Relaxed structures: GeSi2O6

In GeSi2O6, every Ge atom was replaced by Ti, Sn or Hf. Each began in the structure of GeSi2O6, and the atoms and the lattice relaxed within its symmetry.

SnSi2O6 (C222), held on the lattice of GeSi2O6, relaxed in PBE (VASP):
{"group": "C222", "cell": {"a": 5.167, "b": 9.104, "c": 5.698}, "sites": [["O", "4g", 0, 0.2522, 0], ["O", "8l", 0.2396, 0.1029, 0.6789], ["Si", "4k", 0.25, 0.25, 0.8362], ["Sn", "2c", 0, 0.5, 0.5]]}
